Tetragonal Cu3TeSe from first principles

This crystal was modelled from Cu3Te2 (P4mm) by making a 1 + 1 superlattice of Te and Se (100) planes.

PBEsol: plane-wave DFT (VASP), gave the structure
PET-OMat-S: machine-learned potential, relaxed for itself
PBE: plane-wave DFT (Quantum ESPRESSO), relaxed for itself

Computing times, on virtual CPUs of a shared server
Method | k-points | One run
PBEsol (VASP) | 9×9×6 | not given
PBE (Quantum ESPRESSO) | 9×9×6 | 1.9 min on 2 CPUs
r2SCAN (GPAW) | 9×9×6 | not given
PET-OMat-S | n/a | under 1 s on 1 CPU
One run is the wall time to compute the 5-atom cell from scratch, at fixed geometry with those k-points, plus any analysis of its bands, orbitals and charges, which differs between methods.

The density of states is a broadened average over interpolated bands, and can be 20% or more from the value at the Fermi level itself.

data_Cu3TeSe
_symmetry_space_group_name_H-M 'P4mm'
_symmetry_Int_Tables_number 99
_cell_length_a 3.921
_cell_length_b 3.921
_cell_length_c 5.607
_cell_angle_alpha 90
_cell_angle_beta 90
_cell_angle_gamma 90
loop_
_atom_site_label
_atom_site_fract_x
_atom_site_fract_y
_atom_site_fract_z
Cu1 0 0.5 0.0233
Cu2 0 0 0.7138
Se1 0 0 0.2775
Te1 0.5 0.5 0.6922

At 0 K, PET-OMat-S finds no imaginary vibration in a supercell of 40 atoms.

Property | Method and value
Formation energy (eV/atom) | PBEsol gives −0.091, PET-OMat-S gives −0.089, PBE gives −0.067
Volume per atom (Å³) | PBEsol gives 17.24, PET-OMat-S gives 18.12, PBE gives 18.29
Bulk modulus (GPa) | PET-OMat-S gives 70
Density of states within 0.4 eV of E_F (states/eV per atom) | PBEsol gives 0.40, PBE gives 0.44

It has no band gap in PBEsol, and the states at the Fermi level are mainly Cu d and Te p.